Relaxed structures: TiMo2Si2C5

One point defect at a time was put into TiMo2Si2C5: C vacancy (site 1 of 5); C vacancy (site 2 of 5). The perfect cell has 40 atoms. Its lattice was held, and the atoms relaxed.

A neutral C vacancy (site 1 of 5) in TiMo2Si2C5 (P3m1), 40-atom cell, relaxed in r2SCAN:
{"group": "P3m1", "cell": {"a": 6.323, "c": 13.721}, "sites": [["C", "1a", 0, 0, 0.2574], ["C", "1a", 0, 0, 0.8393], ["C", "1b", "1/3", "2/3", 0.4408], ["C", "1c", "2/3", "1/3", 0.665], ["C", "3d", 0.0024, 0.5012, 0.846], ["C", "3d", 0.1667, 0.3334, 0.6612], ["C", "3d", 0.3332, 0.1666, 0.4415], ["C", "3d", 0.3371, 0.1685, 0.0463], ["C", "3d", 0.5021, 0.0042, 0.2588], ["Mo", "1b", "1/3", "2/3", 0.1932], ["Mo", "1b", "1/3", "2/3", 0.5959], ["Mo", "3d", 0.3327, 0.1663, 0.1903], ["Mo", "3d", 0.3359, 0.1679, 0.5972], ["Si", "1a", 0, 0, 0.4002], ["Si", "1c", "2/3", "1/3", 0.8097], ["Si", "3d", 0.1677, 0.3354, 0.8059], ["Si", "3d", 0.5004, 0.0009, 0.4005], ["Ti", "1a", 0, 0, 0.9903], ["Ti", "3d", 0.0226, 0.5113, 0.0043]]}

A neutral C vacancy (site 1 of 5) in TiMo2Si2C5 (P3m1), 40-atom cell, relaxed in PBEsol:
{"group": "P3m1", "cell": {"a": 6.28, "c": 13.718}, "sites": [["C", "1a", 0, 0, 0.2574], ["C", "1a", 0, 0, 0.8395], ["C", "1b", "1/3", "2/3", 0.4421], ["C", "1c", "2/3", "1/3", 0.6658], ["C", "3d", 0.0024, 0.5012, 0.8467], ["C", "3d", 0.1664, 0.3328, 0.6616], ["C", "3d", 0.3332, 0.1666, 0.4425], ["C", "3d", 0.3379, 0.1689, 0.0455], ["C", "3d", 0.5016, 0.0031, 0.2588], ["Mo", "1b", "1/3", "2/3", 0.1925], ["Mo", "1b", "1/3", "2/3", 0.5955], ["Mo", "3d", 0.333, 0.1665, 0.189], ["Mo", "3d", 0.3363, 0.1682, 0.5966], ["Si", "1a", 0, 0, 0.4], ["Si", "1c", "2/3", "1/3", 0.8105], ["Si", "3d", 0.1678, 0.3355, 0.8064], ["Si", "3d", 0.5004, 0.0008, 0.4007], ["Ti", "1a", 0, 0, 0.9897], ["Ti", "3d", 0.0254, 0.5127, 0.0038]]}

A neutral C vacancy (site 2 of 5) in TiMo2Si2C5 (P3m1), 40-atom cell, relaxed in r2SCAN:
{"group": "P3m1", "cell": {"a": 6.323, "c": 13.721}, "sites": [["C", "1a", 0, 0, 0.0526], ["C", "1a", 0, 0, 0.4439], ["C", "1c", "2/3", "1/3", 0.2615], ["C", "1c", "2/3", "1/3", 0.8375], ["C", "3d", 0.1644, 0.3288, 0.8378], ["C", "3d", 0.1658, 0.3317, 0.2622], ["C", "3d", 0.343, 0.1715, 0.6559], ["C", "3d", 0.5005, 0.001, 0.4434], ["C", "3d", 0.502, 0.004, 0.0526], ["Mo", "1a", 0, 0, 0.1948], ["Mo", "1a", 0, 0, 0.6017], ["Mo", "3d", 0.0031, 0.5016, 0.1946], ["Mo", "3d", 0.0361, 0.5181, 0.5934], ["Si", "1b", "1/3", "2/3", 0.8329], ["Si", "1c", "2/3", "1/3", 0.4018], ["Si", "3d", 0.1656, 0.3313, 0.4035], ["Si", "3d", 0.3347, 0.1673, 0.7997], ["Ti", "1c", "2/3", "1/3", 0.9935], ["Ti", "3d", 0.1673, 0.3346, 0.9965]]}

A neutral C vacancy (site 2 of 5) in TiMo2Si2C5 (P3m1), 40-atom cell, relaxed in PBEsol:
{"group": "P3m1", "cell": {"a": 6.28, "c": 13.718}, "sites": [["C", "1a", 0, 0, 0.0529], ["C", "1a", 0, 0, 0.4455], ["C", "1c", "2/3", "1/3", 0.263], ["C", "1c", "2/3", "1/3", 0.8377], ["C", "3d", 0.1644, 0.3288, 0.8381], ["C", "3d", 0.1676, 0.3352, 0.2627], ["C", "3d", 0.3448, 0.1724, 0.656], ["C", "3d", 0.5004, 0.0008, 0.4456], ["C", "3d", 0.5015, 0.003, 0.0514], ["Mo", "1a", 0, 0, 0.1942], ["Mo", "1a", 0, 0, 0.6011], ["Mo", "3d", 0.0002, 0.5001, 0.1932], ["Mo", "3d", 0.0347, 0.5173, 0.5941], ["Si", "1b", "1/3", "2/3", 0.8276], ["Si", "1c", "2/3", "1/3", 0.4033], ["Si", "3d", 0.1661, 0.3321, 0.4039], ["Si", "3d", 0.3346, 0.1673, 0.8], ["Ti", "1c", "2/3", "1/3", 0.9924], ["Ti", "3d", 0.167, 0.3339, 0.9955]]}
